Crystal record: CaMg4Ta (P-6m2)

This crystal was modelled from CaMg4Hf (P-6m2; itself made from Mg2Er by substitution) by replacing Hf by Ta.

We optimised the atoms and lattice with plane-wave PBE in VASP, keeping the symmetry. We then ran LAK (VASP) on the result. For comparison we relaxed it with the machine-learned potential MACE-MPA-0.

Computing times, on virtual CPUs of a shared server
Method | k-points | One run
PBE (VASP) | 6×6×3 | 2.2 min on 1 CPU
LAK (VASP) | 6×6×3 | 5 min on 2 CPUs
MACE-MPA-0 | n/a | under 1 s on 1 CPU
One run is the wall time to compute the 12-atom cell from scratch, at fixed geometry with those k-points, plus any analysis of its bands, orbitals and charges, which differs between methods.

The density of states is a broadened average over interpolated bands, and can be 20% or more from the value at the Fermi level itself.

data_CaMg4Ta
_symmetry_space_group_name_H-M 'P-6m2'
_symmetry_Int_Tables_number 187
_cell_length_a 5.852
_cell_length_b 5.852
_cell_length_c 9.849
_cell_angle_alpha 90
_cell_angle_beta 90
_cell_angle_gamma 120
loop_
_atom_site_label
_atom_site_fract_x
_atom_site_fract_y
_atom_site_fract_z
Mg1 0.1645 0.329 0.5
Mg2 0.5026 0.0052 0
Mg3 0.3333 0.6667 0.2564
Ca1 0 0 0.2015
Ta1 0.6667 0.3333 0.3729

Property | PBE | MACE-MPA-0 | LAK
Formation energy (eV/atom) | 0.276 | 0.258 | n/a
Volume per atom (Å³) | 24.34 | 24.02 | n/a
Bulk modulus (GPa) | n/a | 37 | n/a
Density of states within 0.4 eV of E_F (states/eV per atom) | 0.84 | n/a | 0.74

It has no band gap in PBE, and the states at the Fermi level are mainly Ta d. Local-orbital PBE in the program CP2K has no result, as its relaxation didn't settle in 14 steps.

At 0 K, MACE-MPA-0 finds no imaginary vibration in a supercell of 48 atoms. In PBE it is unstable against its elements.